Trigonal Nb2Sn2S5Se3 from first principles

Nb2Sn2S5Se3 was modelled from Nb2Mo2S5Se3 (P3m1; itself made from MoS2 by substitution) by replacing Mo by Sn.

Method
We optimised the atoms and lattice with plane-wave r2SCAN+D3(BJ) in VASP, keeping the symmetry. For comparison we relaxed it with PBE+D3(BJ) (VASP).

Computing times, on virtual CPUs of a shared server
Method | k-points | One run
r2SCAN+D3(BJ) (VASP) | 12×12×2 | not given
r2SCAN+D3(BJ) (GPAW) | 12×12×2 | 3.9 min on 8 CPUs
PBE+D3(BJ) (VASP) | 12×12×2 | not given
r2SCAN+rVV10 (VASP) | 12×12×2 | not given
One run is the wall time to compute the 12-atom cell from scratch, at fixed geometry with those k-points, plus any analysis of its bands, orbitals and charges, which differs between methods.

A machine-learned potential finds that this structure, once disturbed, distorts and gains at least 119 meV per atom. The density of states is a broadened average over interpolated bands, and can be 20% or more from the value at the Fermi level itself. The orbitals' densities at the program's own Fermi level add up to more than the r2SCAN+D3(BJ) density of states. Two such values in three are over 10% too low, and some by half. The formation energy's elemental references include the S8 molecule.

Properties
Property | r2SCAN+D3(BJ) | PBE+D3(BJ)
Formation energy (eV/atom) | −0.649 | −0.575
Volume per atom (Å³) | 21.94 | 21.06
Density of states within 0.4 eV of E_F (states/eV per atom) | 0.37 | 0.41

It has no band gap in r2SCAN+D3(BJ), and the states at the Fermi level are mainly Nb d.

Structure
The crystal is trigonal, P3m1 (No. 156), with a = 3.501 Å, c = 24.803 Å. Its sites are S 1a (0, 0, 0.1869), 1a (0, 0, 0.0571), 1a (0, 0, 0.6910), 1b (1/3, 2/3, 0.9395), 1a (0, 0, 0.5613); Se 1b (1/3, 2/3, 0.3076), 1b (1/3, 2/3, 0.4405), 1b (1/3, 2/3, 0.8129); Nb 1a (0, 0, 0.3741), 1a (0, 0, 0.8809); Sn 1b (1/3, 2/3, 0.1219), 1b (1/3, 2/3, 0.6262).